Crystal record: ZrCoGe2 (P4/nmm)

The starting structure is a calculated one from the Alexandria database (agm005792636).

r2SCAN: meta-GGA DFT, gave the structure
HSE06: hybrid DFT, relaxed for itself
PBEsol: plane-wave DFT, relaxed for itself

Computing times, on virtual CPUs of a shared AMD EPYC server
Method | k-points | One run
r2SCAN | 10×10×4 | 78 s on 1 CPU
PBEsol | 10×10×4 | 45 s on 1 CPU
r2SCAN+rVV10 | 10×10×4 | 45 s on 1 CPU
HSE06 | 8×8×3 | 85 s on 4 CPUs
One run is the wall time to compute the 8-atom cell from scratch, at fixed geometry with those k-points, plus any analysis of its bands, orbitals and charges, which differs between methods.

The properties listed below are for a state with no moment on Co. The resistivity is only the part that phonons cause in a perfect, ordered crystal, by the Boltzmann equation with harmonic phonons and no thermal expansion. In tests, half of 74 compounds measured 1.1 to 2 times r2SCAN's value, or 1.2 to 2.1 times PBEsol's, in part from their defects. A quarter measured more, carbides often several times as much, and a few about a third less than was computed. The mean over directions is the inverse of the mean conductivity, and is near a polycrystal's value. HSE06 tends to make a metal's bands too wide and its moments too large, so a GGA is often nearer to measurement. The density of states is a broadened average over interpolated bands, and can be 20% or more from the value at the Fermi level itself.

The crystal is tetragonal (P4/nmm). Its primitive cell in fractional coordinates:
a, b, c = 3.78, 3.78, 8.959 Å; α, β, γ = 90°, 90°, 90°
Co 0 0 0
Co 0.5 0.5 0
Ge 0 0 0.5
Ge 0.5 0.5 0.5
Ge 0.5 0 0.8467
Ge 0 0.5 0.1533
Zr 0.5 0 0.2542
Zr 0 0.5 0.7458

At 0 K, r2SCAN finds no imaginary vibration in a supercell of 256 atoms.

Property | r2SCAN | HSE06 | PBEsol
Formation energy (eV/atom) | −0.512 | −0.463 | −0.630
Volume per atom (Å³) | 16.00 | 15.84 | 15.62
Resistivity from phonons at 300 K (mean over directions), in μΩ cm | 20.5 | n/a | 21.3
Bulk modulus (GPa) | n/a | 141 | 140
Density of states at E_F (states/eV per atom) | 0.44 | 0.31 | 0.53
Shear modulus (GPa) | n/a | 95 | 87

It has no band gap in r2SCAN, and the states at the Fermi level are mainly Co d and Zr d. It has none in HSE06 either.